Crystal record: ZrNiBi (Cmcm)

The starting structure is a calculated one from the Alexandria database (agm001041105).

How was it computed?
We optimised the atoms and lattice with plane-wave r2SCAN+D3(BJ) in VASP, keeping the symmetry. For comparison we relaxed it with rev-vdW-DF2 (VASP).

Computing times, on virtual CPUs of a shared Intel Xeon server
Method | k-points | One run
r2SCAN+D3(BJ) (VASP) | 10×9×10 | not given
r2SCAN+D3(BJ) (GPAW) | 10×9×10 | 20 min on 8 CPUs
rev-vdW-DF2 (VASP) | 10×9×10 | not given
revTPSS (VASP) | 10×9×10 | not given
SCAN+rVV10 (VASP) | 10×9×10 | not given
PBEsol+DMFT (w2dynamics) | 12×8×12 | not given
One run is the wall time to compute the 6-atom cell from scratch, at fixed geometry with those k-points, plus any analysis of its bands, orbitals and charges, which differs between methods. DMFT's k-points and times are for primitive cells, which can have fewer atoms, and one run covers its bands and all the iterations of its loop.

The properties listed below are for a state with no moment on Ni. The density of states is a broadened average over interpolated bands, and can be 20% or more from the value at the Fermi level itself.

Where are the atoms?
Orthorhombic, Cmcm (No. 63), with a = 3.264 Å, b = 19.756 Å, c = 4.025 Å
Ni 4c (0, 0.5350, 1/4)
Zr 4c (0, 0.0722, 3/4)
Bi 4c (0, 0.6725, 1/4)

What does the calculation predict?
Method | Formation energy (eV/atom) | Volume per atom (Å³) | Density of states at E_F (states/eV per atom)
r2SCAN+D3(BJ) | −0.417 | 21.63 | 0.55
rev-vdW-DF2 | −0.414 | 21.83 | 0.64

It has no band gap in r2SCAN+D3(BJ), and the states at the Fermi level are mainly Zr d and Ni d. Dynamical mean-field theory (PBEsol+DMFT in w2dynamics; U = 8.5 eV and J = 0.93 eV on Ni d) describes the paramagnet at 600 K. Such results depend on U and J. The paramagnet is a Fermi liquid. It has a mass enhancement of 1.1 and no large unscreened d moment.